Relaxed structures: HfCo4Ge6

Films of HfCo4Ge6 were cut with (001) or (100) faces. Each has the bulk's composition, and bare surfaces. Indices refer to the conventional cell of the ordered crystal (I-42m). The in-plane lattice was held at the bulk's, and all atoms relaxed.

The (001) surface of HfCo4Ge6 (I-42m), 12.8 Å film, relaxed in r2SCAN:
33
Lattice="6.1412 0 0 0 6.1412 0 0 0 25.0556" pbc="T T F"
Ge 5.123 1.018 6.349
Ge 1.018 5.123 6.349
Co 0.987 0.987 7.71
Co 5.154 5.154 7.71
Ge 3.071 0 7.936
Ge 0 3.071 7.936
Hf 3.071 3.071 8.205
Co 4.925 1.216 8.898
Co 1.216 4.925 8.898
Ge 0.99 0.99 9.996
Ge 5.152 5.152 9.996
Ge 4.057 2.084 10.759
Ge 2.084 4.057 10.759
Co 1.927 1.927 11.896
Co 4.214 4.214 11.896
Hf 0 0 12.528
Ge 3.071 0 12.528
Ge 0 3.071 12.528
Co 4.214 1.927 13.16
Co 1.927 4.214 13.16
Ge 2.084 2.084 14.296
Ge 4.057 4.057 14.296
Ge 5.152 0.99 15.06
Ge 0.99 5.152 15.06
Co 1.216 1.216 16.157
Co 4.925 4.925 16.157
Hf 3.071 3.071 16.85
Ge 3.071 0 17.119
Ge 0 3.071 17.119
Co 5.154 0.987 17.346
Co 0.987 5.154 17.346
Ge 1.018 1.018 18.707
Ge 5.123 5.123 18.707

The (001) surface of HfCo4Ge6 (I-42m), 12.8 Å film, relaxed in PBEsol:
33
Lattice="6.1102 0 0 0 6.1102 0 0 0 25.0556" pbc="T T F"
Ge 5.083 1.027 6.359
Ge 1.027 5.083 6.359
Co 0.989 0.989 7.705
Co 5.121 5.121 7.705
Ge 3.055 0 7.959
Ge 0 3.055 7.959
Hf 3.055 3.055 8.213
Co 4.918 1.192 8.905
Co 1.192 4.918 8.905
Ge 1.007 1.007 9.998
Ge 5.103 5.103 9.998
Ge 4.054 2.056 10.76
Ge 2.056 4.054 10.76
Co 1.929 1.929 11.894
Co 4.181 4.181 11.894
Hf 0 0 12.528
Ge 3.055 0 12.528
Ge 0 3.055 12.528
Co 4.181 1.929 13.162
Co 1.929 4.181 13.162
Ge 2.056 2.056 14.296
Ge 4.054 4.054 14.296
Ge 5.103 1.007 15.058
Ge 1.007 5.103 15.058
Co 1.192 1.192 16.151
Co 4.918 4.918 16.151
Hf 3.055 3.055 16.842
Ge 3.055 0 17.097
Ge 0 3.055 17.097
Co 5.121 0.989 17.351
Co 0.989 5.121 17.351
Ge 1.027 1.027 18.696
Ge 5.083 5.083 18.696

The (100) surface of HfCo4Ge6 (I-42m), 9.2 Å film, relaxed in r2SCAN:
33
Lattice="6.1412 0 0 0 8.5292 0 0 0 21.3762" pbc="T T F"
Co 4.166 0.477 6.627
Ge 2.283 1.867 6.593
Ge 3.859 6.662 6.593
Co 1.975 8.052 6.627
Ge 0 4.265 7.468
Ge 0 0 7.555
Hf 3.071 4.265 7.794
Ge 4.163 1.717 8.578
Ge 1.979 6.813 8.578
Co 1.94 0.664 8.798
Co 4.202 7.865 8.798
Co 5.012 3.632 9.543
Co 1.13 4.898 9.543
Ge 1.003 2.538 9.623
Ge 5.138 5.991 9.623
Hf 0 0 10.688
Ge 3.071 0 10.688
Ge 3.071 4.265 10.688
Ge 5.138 2.538 11.753
Co 1.13 3.632 11.833
Co 5.012 4.898 11.833
Ge 1.003 5.991 11.753
Co 4.202 0.664 12.578
Co 1.94 7.865 12.578
Ge 1.979 1.717 12.798
Ge 4.163 6.813 12.798
Hf 3.071 4.265 13.582
Ge 0 0 13.821
Ge 0 4.265 13.908
Co 1.975 0.477 14.749
Co 4.166 8.052 14.749
Ge 3.859 1.867 14.783
Ge 2.283 6.662 14.783

The (100) surface of HfCo4Ge6 (I-42m), 9.2 Å film, relaxed in PBEsol:
33
Lattice="6.1102 0 0 0 8.5171 0 0 0 21.3762" pbc="T T F"
Ge 2.21 1.862 6.621
Ge 3.901 6.655 6.621
Co 4.119 0.518 6.653
Co 1.992 7.999 6.653
Ge 0 0 7.542
Ge 0 4.259 7.455
Hf 3.055 4.259 7.814
Ge 4.149 1.727 8.612
Ge 1.961 6.79 8.612
Co 1.934 0.655 8.8
Co 4.176 7.862 8.8
Ge 1.003 2.525 9.619
Co 4.997 3.635 9.554
Co 1.113 4.882 9.554
Ge 5.107 5.992 9.619
Hf 0 0 10.688
Ge 3.055 0 10.688
Ge 3.055 4.259 10.688
Ge 5.107 2.525 11.757
Co 1.113 3.635 11.822
Co 4.997 4.882 11.822
Ge 1.003 5.992 11.757
Co 4.176 0.655 12.576
Co 1.934 7.862 12.576
Ge 1.961 1.727 12.765
Ge 4.149 6.79 12.765
Hf 3.055 4.259 13.562
Ge 0 0 13.835
Ge 0 4.259 13.921
Co 1.992 0.518 14.723
Co 4.119 7.999 14.723
Ge 3.901 1.862 14.755
Ge 2.21 6.655 14.755
